Relaxed structures: Si2CGe

The amount of Al in strained Si2CGe was varied, by putting it in place of one Si atom (3-fold site) in cells of 52, 28 and 16 atoms. In each cell the atoms and the lattice normal to the strained plane relaxed.

Si2CGe (R3m), under +0.5% of biaxial strain in the (0001) plane (on the ordered crystal's own axes), relaxed in PBE (GPAW):
{"group": "R3m", "cell": {"a": 3.476, "c": 17.9}, "sites": [["C", "3a", 0, 0, 0.4991], ["Ge", "3a", 0, 0, 0.9965], ["Si", "3a", 0, 0, 0.3919], ["Si", "3a", 0, 0, 0.8625]]}

Al substituting for Si (3-fold site) in Si2CGe (R3m), under +0.5% of biaxial strain in the (0001) plane (on the ordered crystal's own axes), 3.85% Al, relaxed in PBE (GPAW):
{"group": "R3", "cell": {"a": 12.531, "c": 17.947}, "sites": [["Al", "3a", 0, 0, 0.1428], ["C", "3a", 0, 0, 0.5004], ["C", "9b", 0.0255, 0.5878, 0.1671], ["C", "9b", 0.0505, 0.1786, 0.833], ["C", "9b", 0.1024, 0.3579, 0.1676], ["C", "9b", 0.1911, 0.1359, 0.1695], ["Ge", "3a", 0, 0, 0.0047], ["Ge", "9b", 0.029, 0.5912, 0.6717], ["Ge", "9b", 0.0514, 0.1787, 0.336], ["Ge", "9b", 0.103, 0.3605, 0.67], ["Ge", "9b", 0.1797, 0.1285, 0.6694], ["Si", "3a", 0, 0, 0.6073], ["Si", "9b", 0.0249, 0.589, 0.2742], ["Si", "9b", 0.0266, 0.5937, 0.8054], ["Si", "9b", 0.0502, 0.1799, 0.4704], ["Si", "9b", 0.0505, 0.1769, 0.9399], ["Si", "9b", 0.1019, 0.3587, 0.2744], ["Si", "9b", 0.1042, 0.3576, 0.8044], ["Si", "9b", 0.1791, 0.1277, 0.8034], ["Si", "9b", 0.184, 0.1309, 0.2752]]}

Al substituting for Si (3-fold site) in Si2CGe (R3m), under +0.5% of biaxial strain in the (0001) plane (on the ordered crystal's own axes), 7.14% Al, relaxed in PBE (GPAW):
{"group": "R3", "cell": {"a": 9.195, "c": 17.99}, "sites": [["Al", "3a", 0, 0, 0.8588], ["C", "3a", 0, 0, 0.4994], ["C", "9b", 0.0447, 0.2385, 0.1662], ["C", "9b", 0.1309, 0.7176, 0.4984], ["Ge", "3a", 0, 0, 0.9964], ["Ge", "9b", 0.0483, 0.2368, 0.6644], ["Ge", "9b", 0.1452, 0.7175, 0.9953], ["Si", "3a", 0, 0, 0.3922], ["Si", "9b", 0.0462, 0.236, 0.0597], ["Si", "9b", 0.0503, 0.2366, 0.5294], ["Si", "9b", 0.1392, 0.7098, 0.8616], ["Si", "9b", 0.1393, 0.7165, 0.3928]]}

Al substituting for Si (3-fold site) in Si2CGe (R3m), under +0.5% of biaxial strain in the (0001) plane (on the ordered crystal's own axes), 12.5% Al, relaxed in PBE (GPAW):
{"group": "R3m", "cell": {"a": 6.951, "c": 18.114}, "sites": [["Al", "3a", 0, 0, 0.8565], ["C", "3a", 0, 0, 0.4995], ["C", "9b", 0.174, 0.348, 0.8323], ["Ge", "3a", 0, 0, 0.9915], ["Ge", "9b", 0.1682, 0.3363, 0.3308], ["Si", "3a", 0, 0, 0.3938], ["Si", "9b", 0.0088, 0.5044, 0.8621], ["Si", "9b", 0.1722, 0.3444, 0.7276]]}
